Relaxed structures: CrReO6

Hydrostatic pressure was applied to CrReO6. The atoms and the lattice relaxed at each pressure.

CrReO6 (P4/mmm), unstable to distortion according to a learned potential, relaxed in PBE:
{"group": "P4/mmm", "cell": {"a": 3.707, "c": 7.404}, "sites": [["Cr", "1b", 0, 0, 0.5], ["O", "2e", 0, 0.5, 0.5], ["O", "2f", 0, 0.5, 0], ["O", "2g", 0, 0, 0.2483], ["Re", "1a", 0, 0, 0]]}

CrReO6 (P4/mmm), at 2.5 GPa, relaxed in PBE:
{"group": "P4/mmm", "cell": {"a": 3.694, "c": 7.372}, "sites": [["Cr", "1b", 0, 0, 0.5], ["O", "2e", 0, 0.5, 0.5], ["O", "2f", 0, 0.5, 0], ["O", "2g", 0, 0, 0.2487], ["Re", "1a", 0, 0, 0]]}

CrReO6 (P4/mmm), at 5 GPa, relaxed in PBE (doubtful):
{"group": "P4/mmm", "cell": {"a": 3.681, "c": 7.343}, "sites": [["Cr", "1b", 0, 0, 0.5], ["O", "2e", 0, 0.5, 0.5], ["O", "2f", 0, 0.5, 0], ["O", "2g", 0, 0, 0.2492], ["Re", "1a", 0, 0, 0]]}

CrReO6 (P4/mmm), at 10 GPa, relaxed in PBE (doubtful):
{"group": "P4/mmm", "cell": {"a": 3.657, "c": 7.288}, "sites": [["Cr", "1b", 0, 0, 0.5], ["O", "2e", 0, 0.5, 0.5], ["O", "2f", 0, 0.5, 0], ["O", "2g", 0, 0, 0.2499], ["Re", "1a", 0, 0, 0]]}
